Computed properties of BaPbSnBiO6 (F-43m)

This crystal was modelled from Ba2SnBiO6 (Fm-3m) by replacing 50% of the Ba by Sr in an ordered pattern, then replacing Sr by Pb.

VASP relaxed the cell in r2SCAN, with PBE PAW potentials (O, Sn_d, Ba_sv_GW, Pb_d, Bi_d), a 520 eV cutoff, Gaussian smearing of 0.1 eV. A copy was also relaxed with PBEsol (Quantum ESPRESSO) and the machine-learned potential MACE-MPA-0.

Computing times, on virtual CPUs of a shared Intel Xeon server
Method | k-points | One run
r2SCAN (VASP) | 6×6×6 | not given
r2SCAN (GPAW) | 6×6×6 | 1.8 min on 8 CPUs
PBEsol (Quantum ESPRESSO) | 6×6×6 | not given
rSCAN (VASP) | 6×6×6 | not given
r2SCAN-L (VASP) | 6×6×6 | not given
HSE06 (VASP) | 6×6×6 | not given
MACE-MPA-0 | n/a | under 1 s on 1 CPU
One run is the wall time to compute the 10-atom cell from scratch, at fixed geometry with those k-points, plus any analysis of its bands, orbitals and charges, which differs between methods. HSE06 (VASP) takes its exact exchange from every second k-point along each axis.

A machine-learned potential finds that this structure, once disturbed, distorts and gains at least 49 meV per atom. The density of states is a broadened average over interpolated bands, and can be 20% or more from the value at the Fermi level itself.

The crystal is cubic (F-43m). Its primitive cell in POSCAR format:
BaPbSnBiO6
1.0
0 4.2366 4.2366
4.2366 0 4.2366
4.2366 4.2366 0
O Sn Pb Ba Bi
6 1 1 1 1
Direct
0.7424 0.2576 0.2576
0.2576 0.7424 0.7424
0.2576 0.7424 0.2576
0.7424 0.2576 0.7424
0.2576 0.2576 0.7424
0.7424 0.7424 0.2576
0.5 0.5 0.5
0.25 0.25 0.25
0.75 0.75 0.75
0 0 0

Property | r2SCAN | PBEsol | MACE-MPA-0
Formation energy (eV/atom) | −1.757 | −1.585 | −1.711
Volume per atom (Å³) | 15.21 | 15.13 | 15.83
Density of states at E_F (states/eV per atom) | 0.11 | 0.11 | n/a

It has no band gap in r2SCAN, and the states at the Fermi level are mainly O p and Bi s. It has none in HSE06 either.

At 0 K, MACE-MPA-0 finds it unstable, with imaginary vibration at the zone centre (down to 184i cm⁻¹).